Computed properties of Cd2GeO4 (I-42m)

This crystal was modelled from Zn2SiO4 (I-42m) by replacing Si by Ge, then replacing Zn by Cd.

Our DFT code relaxed the cell in r2SCAN, with our DFT code's soft PAW datasets, plane waves to 500 eV, Gaussian smearing of 0.02 eV. That geometry also served for G0W0@HSE06 (VASP) and RPA@r2SCAN (VASP). A copy was also relaxed with PBEsol (our DFT code).

Computing times, on virtual CPUs of a shared Intel Xeon server
Method | k-points | One run
r2SCAN (our DFT code) | 8×8×8 | 3.2 min on 1 CPU
PBEsol (our DFT code) | 8×8×8 | 2.4 min on 1 CPU
OFR2 (VASP) | 8×8×8 | not given
r2SCAN+D3(BJ)-ATM (our DFT code) | 8×8×8 | 1.8 min on 1 CPU
B1WC (VASP) | 3×3×3 | not given
HSE06 (our DFT code) | 3×3×3 | 96 s on 1 CPU
G0W0@HSE06 (VASP) | 4×4×4 | not given
evGW0@r2SCAN (VASP) | 3×3×3 | not given
RPA@r2SCAN (VASP) | n/a | not given
G0W0+BSE (VASP) | 7×7×7 | not given
One run is the wall time to compute the 7-atom cell from scratch, at fixed geometry with those k-points, plus any analysis of its bands, orbitals and charges, which differs between methods. Semilocal runs correct the energies, forces and stresses of B1WC (VASP) and HSE06 (our DFT code) for a coarse k-mesh, and a single run's time leaves them out. The time of a method with +BSE in its name includes its semilocal bands and screening, but not the run whose gap it borrows. The RPA's time for a cell covers about twenty starts of its program, on the primitive cell and several k-meshes, which count as one run.

The G0W0@HSE06 gap is rough, as its basis and k-mesh aren't fully converged. The RPA's numerical error is about 5 meV per atom in a crystal with a clear gap and 15 in one without, or at times three times that, so it doesn't resolve smaller differences.

Property | Method and value
Band gap (eV) | r2SCAN gives 1.94, G0W0@HSE06 gives 3.77, PBEsol gives 1.36
Formation energy (eV/atom) | r2SCAN gives −1.496, PBEsol gives −1.353, RPA@r2SCAN gives −1.531
Volume per atom (Å³) | r2SCAN gives 16.16, PBEsol gives 16.08
Mean static permittivity | r2SCAN gives 7.9, PBEsol gives 8.6
Bulk modulus (GPa) | PBEsol gives 69
Harmonic-mean electron mass (m_e) | r2SCAN gives 0.280, PBEsol gives 0.248

In r2SCAN the gap is indirect; the valence edge is mainly O p; the conduction edge is mainly Cd s and O s. The self-consistent evGW0@r2SCAN in the program VASP gives a band gap of 3.47 eV. Excitons were added by the Bethe-Salpeter equation (G0W0+BSE, in VASP), on r2SCAN bands moved rigidly to the gap of G0W0@HSE06. The equation's k-mesh and limited bands can put its refractive index 5% off, or 10% near the absorption edge. Too narrow a borrowed gap puts the excitons too low by as much, and an index too high. In G0W0+BSE, the mean refractive index at 589 nm is 1.90.

At 0 K, r2SCAN finds no imaginary vibration at the zone centre.

{"space_group": "I-42m (No. 121)", "abc_angstrom": [5.388, 5.388, 7.794], "angles": [90, 90, 90], "sites": [["O", "8i", 0.3062, 0.3062, 0.3781], ["Ge", "2a", 0, 0, 0], ["Cd", "4d", 0, 0.5, 0.25]]}

Cd has 4 O at 2.19 Å; Ge has 4 O at 1.76 Å.